Computed properties of Pd4TeSe3I8 (Cm)

This crystal was built from PdTeI2 (P-1) by replacing 75% of the Te by Se in an ordered pattern.

r2SCAN+D3(BJ): meta-GGA DFT (VASP), gave the structure
rev-vdW-DF2: plane-wave DFT (VASP), relaxed for itself

Computing times, on virtual CPUs of a shared Intel Xeon server
Method | k-points | One run
r2SCAN+D3(BJ) (VASP) | 5×5×4 | not given
rev-vdW-DF2 (VASP) | 5×5×4 | not given
PBEsol+DMFT (w2dynamics) | 6×6×4 | 21 min on 16 CPUs
One run is the wall time to compute the 16-atom cell from scratch, at fixed geometry with those k-points, plus any analysis of its bands, orbitals and charges, which differs between methods. DMFT's k-points and times are for primitive cells, which can have fewer atoms, and one run covers its bands and all the iterations of its loop.

A machine-learned potential finds that this structure, once disturbed, distorts and gains at least 6 meV per atom. The formation energy's elemental references include the I2 molecule. The density of states is a broadened average over interpolated bands, and can be 20% or more from the value at the Fermi level itself.

data_Pd4TeSe3I8
_symmetry_space_group_name_H-M 'Cm'
_symmetry_Int_Tables_number 8
_cell_length_a 13.707
_cell_length_b 7.787
_cell_length_c 9.298
_cell_angle_alpha 90
_cell_angle_beta 110.46
_cell_angle_gamma 90
loop_
_atom_site_label
_atom_site_fract_x
_atom_site_fract_y
_atom_site_fract_z
Pd1 0.4915 0.238 0.4821
Pd2 0.2543 0 0.5078
Pd3 0.76 0 0.5124
Se1 0.3003 0.2496 0.3586
Te1 0.9593 0 0.6717
Se2 0.446 0 0.6221
I1 0.1956 0.254 0.6805
I2 0.0451 0 0.3249
I3 0.562 0 0.294
I4 0.4774 0.2514 0.9163
I5 0.7708 0 0.0969
I6 0.2728 0 0.0952

Property | Method and value
Formation energy (eV/atom) | r2SCAN+D3(BJ) gives −0.381, rev-vdW-DF2 gives −0.413
Volume per atom (Å³) | r2SCAN+D3(BJ) gives 29.06, rev-vdW-DF2 gives 28.93
Density of states within 0.4 eV of E_F (states/eV per atom) | r2SCAN+D3(BJ) gives 0.22, rev-vdW-DF2 gives 0.28

It has no band gap in r2SCAN+D3(BJ), and the states at the Fermi level are mainly I p and Pd d. Dynamical mean-field theory (PBEsol+DMFT in w2dynamics; U = 5.2 eV and J = 0.7 eV on Pd d; a static U of 3 eV on I p and 3 eV on Se p and 2 eV on Te p) describes the paramagnet at 600 K. Such results depend on U and J, and some true Mott insulators stay metals. The paramagnet is a Fermi liquid. It has a mass enhancement of 1.0 and no large unscreened d moment.